Relaxed structures: Hf4ZrSe8Te2

In Hf4ZrSe8Te2, every Zr atom was replaced by Ti, Mo or Ta. Each began in the structure of Hf4ZrSe8Te2, and the atoms and the lattice relaxed within its symmetry.

Hf4ZrSe8Te2 (P3m1), relaxed in r2SCAN+rVV10 (VASP):
{"group": "P3m1", "cell": {"a": 3.797, "c": 31.683}, "sites": [["Hf", "1a", 0, 0, 0.1923], ["Hf", "1a", 0, 0, 0.5947], ["Hf", "1a", 0, 0, 0.8045], ["Hf", "1a", 0, 0, 0.9993], ["Se", "1b", "1/3", "2/3", 0.0478], ["Se", "1b", "1/3", "2/3", 0.4509], ["Se", "1b", "1/3", "2/3", 0.853], ["Se", "1c", "2/3", "1/3", 0.1453], ["Se", "1c", "2/3", "1/3", 0.3518], ["Se", "1c", "2/3", "1/3", 0.5478], ["Se", "1c", "2/3", "1/3", 0.756], ["Se", "1c", "2/3", "1/3", 0.9509], ["Te", "1b", "1/3", "2/3", 0.251], ["Te", "1b", "1/3", "2/3", 0.6534], ["Zr", "1a", 0, 0, 0.4014]]}

Hf4ZrSe8Te2 (P3m1), relaxed in rev-vdW-DF2 (Quantum ESPRESSO):
{"group": "P3m1", "cell": {"a": 3.771, "c": 31.567}, "sites": [["Hf", "1a", 0, 0, 0.1928], ["Hf", "1a", 0, 0, 0.5948], ["Hf", "1a", 0, 0, 0.8041], ["Hf", "1a", 0, 0, 0.9991], ["Se", "1b", "1/3", "2/3", 0.0487], ["Se", "1b", "1/3", "2/3", 0.4518], ["Se", "1b", "1/3", "2/3", 0.8535], ["Se", "1c", "2/3", "1/3", 0.1447], ["Se", "1c", "2/3", "1/3", 0.3508], ["Se", "1c", "2/3", "1/3", 0.5468], ["Se", "1c", "2/3", "1/3", 0.7544], ["Se", "1c", "2/3", "1/3", 0.9497], ["Te", "1b", "1/3", "2/3", 0.2527], ["Te", "1b", "1/3", "2/3", 0.6547], ["Zr", "1a", 0, 0, 0.4014]]}

Hf4TiSe8Te2 (P3m1), relaxed in r2SCAN+rVV10 (VASP):
{"group": "P3m1", "cell": {"a": 3.755, "c": 31.515}, "sites": [["Hf", "1a", 0, 0, 0.0003], ["Hf", "1a", 0, 0, 0.1955], ["Hf", "1a", 0, 0, 0.5915], ["Hf", "1a", 0, 0, 0.8036], ["Se", "1b", "1/3", "2/3", 0.0497], ["Se", "1b", "1/3", "2/3", 0.4469], ["Se", "1b", "1/3", "2/3", 0.8529], ["Se", "1c", "2/3", "1/3", 0.1476], ["Se", "1c", "2/3", "1/3", 0.3556], ["Se", "1c", "2/3", "1/3", 0.5437], ["Se", "1c", "2/3", "1/3", 0.7542], ["Se", "1c", "2/3", "1/3", 0.9511], ["Te", "1b", "1/3", "2/3", 0.2551], ["Te", "1b", "1/3", "2/3", 0.6511], ["Ti", "1a", 0, 0, 0.4013]]}

Hf4TiSe8Te2 (P3m1), relaxed in rev-vdW-DF2 (Quantum ESPRESSO):
{"group": "P3m1", "cell": {"a": 3.726, "c": 31.414}, "sites": [["Hf", "1a", 0, 0, 0.0006], ["Hf", "1a", 0, 0, 0.196], ["Hf", "1a", 0, 0, 0.5911], ["Hf", "1a", 0, 0, 0.8033], ["Se", "1b", "1/3", "2/3", 0.051], ["Se", "1b", "1/3", "2/3", 0.4475], ["Se", "1b", "1/3", "2/3", 0.8536], ["Se", "1c", "2/3", "1/3", 0.147], ["Se", "1c", "2/3", "1/3", 0.3543], ["Se", "1c", "2/3", "1/3", 0.5423], ["Se", "1c", "2/3", "1/3", 0.7527], ["Se", "1c", "2/3", "1/3", 0.9502], ["Te", "1b", "1/3", "2/3", 0.257], ["Te", "1b", "1/3", "2/3", 0.6522], ["Ti", "1a", 0, 0, 0.4009]]}

Hf4MoSe8Te2 (P3m1), unstable to distortion according to a learned potential, relaxed in rev-vdW-DF2 (Quantum ESPRESSO):
{"group": "P3m1", "cell": {"a": 3.695, "c": 31.38}, "sites": [["Hf", "1a", 0, 0, 0.001], ["Hf", "1a", 0, 0, 0.1969], ["Hf", "1a", 0, 0, 0.5903], ["Hf", "1a", 0, 0, 0.8032], ["Mo", "1a", 0, 0, 0.4007], ["Se", "1b", "1/3", "2/3", 0.0519], ["Se", "1b", "1/3", "2/3", 0.4486], ["Se", "1b", "1/3", "2/3", 0.854], ["Se", "1c", "2/3", "1/3", 0.1474], ["Se", "1c", "2/3", "1/3", 0.3529], ["Se", "1c", "2/3", "1/3", 0.5407], ["Se", "1c", "2/3", "1/3", 0.7522], ["Se", "1c", "2/3", "1/3", 0.9502], ["Te", "1b", "1/3", "2/3", 0.2584], ["Te", "1b", "1/3", "2/3", 0.6517]]}

Hf4TaSe8Te2 (P3m1), relaxed in rev-vdW-DF2 (Quantum ESPRESSO):
{"group": "P3m1", "cell": {"a": 3.709, "c": 31.668}, "sites": [["Hf", "1a", 0, 0, 0.1937], ["Hf", "1a", 0, 0, 0.5934], ["Hf", "1a", 0, 0, 0.8038], ["Hf", "1a", 0, 0, 0.9996], ["Se", "1b", "1/3", "2/3", 0.0499], ["Se", "1b", "1/3", "2/3", 0.4508], ["Se", "1b", "1/3", "2/3", 0.8539], ["Se", "1c", "2/3", "1/3", 0.1449], ["Se", "1c", "2/3", "1/3", 0.3525], ["Se", "1c", "2/3", "1/3", 0.5444], ["Se", "1c", "2/3", "1/3", 0.7534], ["Se", "1c", "2/3", "1/3", 0.9494], ["Ta", "1a", 0, 0, 0.4016], ["Te", "1b", "1/3", "2/3", 0.2545], ["Te", "1b", "1/3", "2/3", 0.654]]}
